Relaxed structures: Ga2PAs

In Ga2PAs, one P atom in 8 was replaced by C, Si or S. All runs used one cell of 32 atoms, in which the atoms and the lattice relaxed.

Ga2PAs (P-4m2), relaxed in PBE+D3 (GPAW):
{"group": "P-4m2", "cell": {"a": 3.971, "c": 5.62}, "sites": [["As", "1a", 0, 0, 0], ["Ga", "2g", 0, 0.5, 0.7414], ["P", "1c", 0.5, 0.5, 0.5]]}

C substituting for P in Ga2PAs (P-4m2), 1 in 8, relaxed in PBEsol (VASP):
{"group": "I-42m", "cell": {"a": 10.966, "c": 11.008}, "sites": [["As", "16j", 0.0022, 0.2455, 0.2537], ["C", "2b", 0, 0, 0.5], ["Ga", "8i", 0.1073, 0.1073, 0.3961], ["Ga", "8i", 0.1277, 0.1277, 0.8796], ["Ga", "16j", 0.1261, 0.3734, 0.1223], ["P", "2a", 0, 0, 0], ["P", "4c", 0, 0.5, 0], ["P", "8i", 0.245, 0.245, 0.4985]]}

Si substituting for P in Ga2PAs (P-4m2), 1 in 8, relaxed in PBEsol (VASP):
{"group": "I-42m", "cell": {"a": 11.116, "c": 11.115}, "sites": [["As", "16j", 0.001, 0.2506, 0.2497], ["Ga", "8i", 0.1241, 0.1241, 0.8788], ["Ga", "8i", 0.1256, 0.1256, 0.3807], ["Ga", "16j", 0.1246, 0.3746, 0.6198], ["P", "2a", 0, 0, 0], ["P", "4c", 0, 0.5, 0], ["P", "8i", 0.2486, 0.2486, 0.9991], ["Si", "2b", 0, 0, 0.5]]}

S substituting for P in Ga2PAs (P-4m2), 1 in 8, relaxed in PBEsol (VASP):
{"group": "I-42m", "cell": {"a": 11.143, "c": 11.111}, "sites": [["As", "16j", 0.0014, 0.2501, 0.7498], ["Ga", "8i", 0.1246, 0.1246, 0.8803], ["Ga", "8i", 0.1296, 0.1296, 0.3764], ["Ga", "16j", 0.1242, 0.3748, 0.1202], ["P", "2a", 0, 0, 0], ["P", "4c", 0, 0.5, 0], ["P", "8i", 0.2492, 0.2492, 0.0014], ["S", "2b", 0, 0, 0.5]]}

S substituting for P in Ga2PAs (P-4m2), 1 in 8, relaxed in PBE+D3 (GPAW):
{"group": "I-42m", "cell": {"a": 11.286, "c": 11.259}, "sites": [["As", "16j", 0.0013, 0.2501, 0.7497], ["Ga", "8i", 0.1246, 0.1246, 0.8799], ["Ga", "8i", 0.1293, 0.1293, 0.3762], ["Ga", "16j", 0.1241, 0.3749, 0.1204], ["P", "2a", 0, 0, 0], ["P", "4c", 0, 0.5, 0], ["P", "8i", 0.2493, 0.2493, 0.0013], ["S", "2b", 0, 0, 0.5]]}
